Relaxed structures: NaBa3BiO6

In NaBa3BiO6, one Na atom in 4 was replaced by Li, Ag or Cd. All runs used one cell of 44 atoms, in which the atoms and the lattice relaxed.

NaBa3BiO6 (R-3c), relaxed in r2SCAN:
{"group": "R-3c", "cell": {"a": 10.432, "c": 12.121}, "sites": [["Ba", "18e", 0, 0.3503, 0.25], ["Bi", "6b", 0, 0, 0], ["Na", "6a", 0, 0, 0.25], ["O", "36f", 0.0214, 0.1753, 0.3972]]}

Li substituting for Na in NaBa3BiO6 (R-3c), 1 in 4, relaxed in r2SCAN:
{"group": "R32", "cell": {"a": 10.435, "c": 24.085}, "sites": [["Ba", "9d", 0, 0.6506, 0], ["Ba", "9e", 0, 0.6488, 0.5], ["Ba", "18f", 0.0001, 0.3506, 0.2504], ["Bi", "6c", 0, 0, 0.1234], ["Bi", "6c", 0, 0, 0.3749], ["Li", "3a", 0, 0, 0], ["Na", "3b", 0, 0, 0.5], ["Na", "6c", 0, 0, 0.2492], ["O", "18f", 0.0202, 0.8452, 0.4266], ["O", "18f", 0.0208, 0.1747, 0.6767], ["O", "18f", 0.0217, 0.1753, 0.1754], ["O", "18f", 0.022, 0.8487, 0.9289]]}

Li substituting for Na in NaBa3BiO6 (R-3c), 1 in 4, relaxed in PBEsol:
{"group": "R32", "cell": {"a": 10.342, "c": 24.002}, "sites": [["Ba", "9d", 0, 0.6509, 0], ["Ba", "9e", 0, 0.649, 0.5], ["Ba", "18f", 0.0001, 0.3504, 0.2504], ["Bi", "6c", 0, 0, 0.1233], ["Bi", "6c", 0, 0, 0.3749], ["Li", "3a", 0, 0, 0], ["Na", "3b", 0, 0, 0.5], ["Na", "6c", 0, 0, 0.2492], ["O", "18f", 0.0208, 0.8435, 0.4269], ["O", "18f", 0.0215, 0.1769, 0.6769], ["O", "18f", 0.0224, 0.1776, 0.1756], ["O", "18f", 0.0228, 0.8474, 0.9292]]}

Ag substituting for Na in NaBa3BiO6 (R-3c), 1 in 4, relaxed in r2SCAN:
{"group": "R32", "cell": {"a": 10.417, "c": 24.404}, "sites": [["Ag", "3a", 0, 0, 0], ["Ba", "9d", 0, 0.6512, 0], ["Ba", "9e", 0, 0.6514, 0.5], ["Ba", "18f", 0.0014, 0.3516, 0.7496], ["Bi", "6c", 0, 0, 0.127], ["Bi", "6c", 0, 0, 0.375], ["Na", "3b", 0, 0, 0.5], ["Na", "6c", 0, 0, 0.2509], ["O", "18f", 0.0195, 0.844, 0.924], ["O", "18f", 0.0206, 0.1755, 0.1774], ["O", "18f", 0.022, 0.1758, 0.6761], ["O", "18f", 0.0221, 0.8463, 0.426]]}

Ag substituting for Na in NaBa3BiO6 (R-3c), 1 in 4, relaxed in PBEsol:
{"group": "R32", "cell": {"a": 10.324, "c": 24.293}, "sites": [["Ag", "3a", 0, 0, 0], ["Ba", "9d", 0, 0.6516, 0], ["Ba", "9e", 0, 0.6515, 0.5], ["Ba", "18f", 0.0014, 0.3515, 0.7495], ["Bi", "6c", 0, 0, 0.1267], ["Bi", "6c", 0, 0, 0.375], ["Na", "3b", 0, 0, 0.5], ["Na", "6c", 0, 0, 0.2508], ["O", "18f", 0.0202, 0.8426, 0.9246], ["O", "18f", 0.0214, 0.1778, 0.1774], ["O", "18f", 0.0225, 0.1779, 0.6764], ["O", "18f", 0.0225, 0.8446, 0.4263]]}

Cd substituting for Na in NaBa3BiO6 (R-3c), 1 in 4, relaxed in r2SCAN:
{"group": "R32", "cell": {"a": 10.47, "c": 24.273}, "sites": [["Ba", "9d", 0, 0.644, 0], ["Ba", "9e", 0, 0.651, 0.5], ["Ba", "18f", 0.0004, 0.3518, 0.7494], ["Bi", "6c", 0, 0, 0.127], ["Bi", "6c", 0, 0, 0.3755], ["Cd", "3a", 0, 0, 0], ["Na", "3b", 0, 0, 0.5], ["Na", "6c", 0, 0, 0.2511], ["O", "18f", 0.0201, 0.845, 0.4268], ["O", "18f", 0.0206, 0.1747, 0.676], ["O", "18f", 0.0224, 0.8488, 0.9303], ["O", "18f", 0.025, 0.181, 0.1771]]}

Cd substituting for Na in NaBa3BiO6 (R-3c), 1 in 4, relaxed in PBEsol:
{"group": "R32", "cell": {"a": 10.375, "c": 24.188}, "sites": [["Ba", "9d", 0, 0.6445, 0], ["Ba", "9e", 0, 0.6512, 0.5], ["Ba", "18f", 0.0002, 0.3515, 0.7493], ["Bi", "6c", 0, 0, 0.1268], ["Bi", "6c", 0, 0, 0.3755], ["Cd", "3a", 0, 0, 0], ["Na", "3b", 0, 0, 0.5], ["Na", "6c", 0, 0, 0.251], ["O", "18f", 0.0211, 0.8431, 0.427], ["O", "18f", 0.0217, 0.1774, 0.6763], ["O", "18f", 0.0228, 0.8475, 0.9304], ["O", "18f", 0.0256, 0.1829, 0.177]]}
